Monoclinic Ba4Zn2As3P from first principles

Ba4Zn2As3P was built from Ba2ZnAs2 (Ibam) by replacing 25% of the As by P in an ordered pattern.

Our DFT code relaxed the cell in HSE06, with our DFT code's soft PAW datasets, plane waves to 420 eV, Gaussian smearing of 0.02 eV, and energies, forces and stresses corrected to twice the k-points along each axis by r2SCAN's change. A copy was also relaxed with r2SCAN (our DFT code) and the machine-learned potential PET-MAD-S 1.6+D3(BJ).

Computing times, on virtual CPUs of a shared AMD EPYC server
Method | k-points | One run
HSE06 (our DFT code) | 3×3×3 | 66 s on 2 CPUs
r2SCAN (our DFT code) | 5×5×5 | 2.4 min on 1 CPU
GLLB-SC (GPAW) | 5×5×5 | not given
PET-MAD-S 1.6+D3(BJ) | n/a | under 1 s on 1 CPU
One run is the wall time to compute the 10-atom cell from scratch, at fixed geometry with those k-points, plus any analysis of its bands, orbitals and charges, which differs between methods. Semilocal runs correct the energies, forces and stresses of HSE06 (our DFT code) for a coarse k-mesh, and a single run's time leaves them out.

The formation energy's elemental references include orthorhombic P. The HSE06 k-mesh is coarse, which can put its gap about 0.05 eV off.

{"space_group": "Cm (No. 8)", "abc_angstrom": [15.005, 6.541, 6.895], "angles": [90, 116.7, 90], "sites": [["Zn", "4b", 0.0023, 0.2551, 0], ["P", "2a", 0.6049, 0, 0.9058], ["As", "2a", 0.392, 0, 0.0962], ["As", "2a", 0.8929, 0, 0.6923], ["As", "2a", 0.1082, 0, 0.3079], ["Ba", "2a", 0.8582, 0, 0.1588], ["Ba", "2a", 0.1385, 0, 0.8339], ["Ba", "2a", 0.6379, 0, 0.4466], ["Ba", "2a", 0.3627, 0, 0.5586]]}

Method | Band gap (eV) | Formation energy (eV/atom) | Volume per atom (Å³) | Bulk modulus (GPa)
HSE06 | 1.23 | −1.097 | 30.23 | n/a
r2SCAN | 0.95 | −1.152 | 30.24 | n/a
PET-MAD-S 1.6+D3(BJ) | n/a | −1.179 | 29.30 | 45

In HSE06 the gap is indirect. GLLB-SC in the program GPAW disagrees on the band gap, giving 1.65 eV. PBEsol in our DFT code disagrees on the band gap, giving 0.56 eV.

At 0 K, HSE06 finds no imaginary vibration at the zone centre.